Relaxed structures: Cu2AuGaSe4

Biaxial strain was applied to Cu2AuGaSe4 in the (100) plane. Positive strain is tensile. Indices refer to the conventional cell of the ordered crystal (I-42m). On the tetragonal axes of the simpler crystal in which Ga and Au aren't told apart, (100) is of the type {110}. The atoms and the rest of the lattice relaxed, so that the only stress is the imposed one.

Cu2AuGaSe4 (I-42m), -2% biaxial strain in the (100) plane, relaxed in r2SCAN (VASP):
{"group": "I222", "cell": {"a": 5.557, "b": 5.852, "c": 10.834}, "sites": [["Au", "2a", 0, 0, 0], ["Cu", "4j", 0, 0.5, 0.253], ["Ga", "2c", 0, 0, 0.5], ["Se", "8k", 0.2424, 0.2375, 0.3664]]}

Cu2AuGaSe4 (I-42m), -2% biaxial strain in the (100) plane, relaxed in PBEsol (GPAW):
{"group": "I222", "cell": {"a": 5.523, "b": 5.823, "c": 10.856}, "sites": [["Au", "2a", 0, 0, 0], ["Cu", "4j", 0, 0.5, 0.2537], ["Ga", "2c", 0, 0, 0.5], ["Se", "8k", 0.2453, 0.2394, 0.3649]]}

Cu2AuGaSe4 (I-42m), -1% biaxial strain in the (100) plane, relaxed in r2SCAN (VASP):
{"group": "I222", "cell": {"a": 5.614, "b": 5.764, "c": 10.944}, "sites": [["Au", "2a", 0, 0, 0], ["Cu", "4j", 0, 0.5, 0.2516], ["Ga", "2c", 0, 0, 0.5], ["Se", "8k", 0.2413, 0.2387, 0.3666]]}

Cu2AuGaSe4 (I-42m), -1% biaxial strain in the (100) plane, relaxed in PBEsol (GPAW):
{"group": "I222", "cell": {"a": 5.58, "b": 5.733, "c": 10.967}, "sites": [["Au", "2a", 0, 0, 0], ["Cu", "4j", 0, 0.5, 0.2519], ["Ga", "2c", 0, 0, 0.5], ["Se", "8k", 0.2439, 0.2408, 0.3651]]}

Cu2AuGaSe4 (I-42m), +1% biaxial strain in the (100) plane, relaxed in r2SCAN (VASP):
{"group": "I222", "cell": {"a": 5.572, "b": 5.727, "c": 11.165}, "sites": [["Au", "2a", 0, 0, 0], ["Cu", "4j", 0, 0.5, 0.2514], ["Ga", "2c", 0, 0, 0.5], ["Se", "8k", 0.2415, 0.2389, 0.6332]]}

Cu2AuGaSe4 (I-42m), +1% biaxial strain in the (100) plane, relaxed in PBEsol (GPAW):
{"group": "I222", "cell": {"a": 5.535, "b": 5.692, "c": 11.188}, "sites": [["Au", "2a", 0, 0, 0], ["Cu", "4j", 0, 0.5, 0.2517], ["Ga", "2c", 0, 0, 0.5], ["Se", "8k", 0.2442, 0.241, 0.6346]]}

Cu2AuGaSe4 (I-42m), +2% biaxial strain in the (100) plane, relaxed in r2SCAN (VASP):
{"group": "I222", "cell": {"a": 5.476, "b": 5.784, "c": 11.276}, "sites": [["Au", "2a", 0, 0, 0], ["Cu", "4j", 0, 0.5, 0.2526], ["Ga", "2c", 0, 0, 0.5], ["Se", "8k", 0.2429, 0.2379, 0.6331]]}

Cu2AuGaSe4 (I-42m), +2% biaxial strain in the (100) plane, relaxed in PBEsol (GPAW):
{"group": "I222", "cell": {"a": 5.437, "b": 5.749, "c": 11.299}, "sites": [["Au", "2a", 0, 0, 0], ["Cu", "4j", 0, 0.5, 0.2531], ["Ga", "2c", 0, 0, 0.5], ["Se", "8k", 0.2457, 0.2399, 0.6345]]}

Cu2AuGaSe4 (I-42m), +2% biaxial strain in the (100) plane, other dimensions held, relaxed in r2SCAN (VASP):
{"group": "I222", "cell": {"a": 5.67, "b": 5.784, "c": 11.276}, "sites": [["Au", "2a", 0, 0, 0], ["Cu", "4j", 0, 0.5, 0.251], ["Ga", "2c", 0, 0, 0.5], ["Se", "8k", 0.2411, 0.2392, 0.6327]]}

Cu2AuGaSe4 (I-42m), +2% biaxial strain in the (100) plane, other dimensions held, relaxed in PBEsol (GPAW):
{"group": "I222", "cell": {"a": 5.636, "b": 5.749, "c": 11.299}, "sites": [["Au", "2a", 0, 0, 0], ["Cu", "4j", 0, 0.5, 0.2509], ["Ga", "2c", 0, 0, 0.5], ["Se", "8k", 0.2437, 0.2418, 0.6341]]}
